Relaxed structures: Zr2Ti2CrN5

A uniaxial stress strained Zr2Ti2CrN5 along [100]. Positive strain is tensile. Indices refer to the conventional cell of the ordered crystal (Immm). The atoms and the rest of the lattice relaxed, so that the only stress is the imposed one.

Zr2Ti2CrN5 (Immm), +1.5% uniaxial strain along [100], spin-polarized, relaxed in PBEsol (VASP):
{"group": "Immm", "cell": {"a": 3.124, "b": 4.357, "c": 15.273}, "sites": [["Cr", "2a", 0, 0, 0], ["N", "2d", 0, 0.5, 0], ["N", "4j", 0, 0.5, 0.2055], ["N", "4j", 0, 0.5, 0.4024], ["Ti", "4i", 0, 0, 0.2028], ["Zr", "4i", 0, 0, 0.3987]]}

Zr2Ti2CrN5 (Immm), +3% uniaxial strain along [100], spin-polarized, relaxed in PBEsol (VASP):
{"group": "Immm", "cell": {"a": 3.17, "b": 4.347, "c": 15.199}, "sites": [["Cr", "2a", 0, 0, 0], ["N", "2d", 0, 0.5, 0], ["N", "4j", 0, 0.5, 0.2052], ["N", "4j", 0, 0.5, 0.4025], ["Ti", "4i", 0, 0, 0.2029], ["Zr", "4i", 0, 0, 0.3986]]}

Zr2Ti2CrN5 (Immm), +4.5% uniaxial strain along [100], spin-polarized, relaxed in PBEsol (VASP):
{"group": "Immm", "cell": {"a": 3.217, "b": 4.336, "c": 15.131}, "sites": [["Cr", "2a", 0, 0, 0], ["N", "2d", 0, 0.5, 0], ["N", "4j", 0, 0.5, 0.2049], ["N", "4j", 0, 0.5, 0.4026], ["Ti", "4i", 0, 0, 0.203], ["Zr", "4i", 0, 0, 0.3986]]}

Zr2Ti2CrN5 (Immm), +4.5% uniaxial strain along [100], other dimensions held, spin-polarized, relaxed in PBEsol (VASP):
{"group": "Immm", "cell": {"a": 3.217, "b": 4.367, "c": 15.352}, "sites": [["Cr", "2a", 0, 0, 0], ["N", "2d", 0, 0.5, 0], ["N", "4j", 0, 0.5, 0.2047], ["N", "4j", 0, 0.5, 0.4024], ["Ti", "4i", 0, 0, 0.2039], ["Zr", "4i", 0, 0, 0.3988]]}
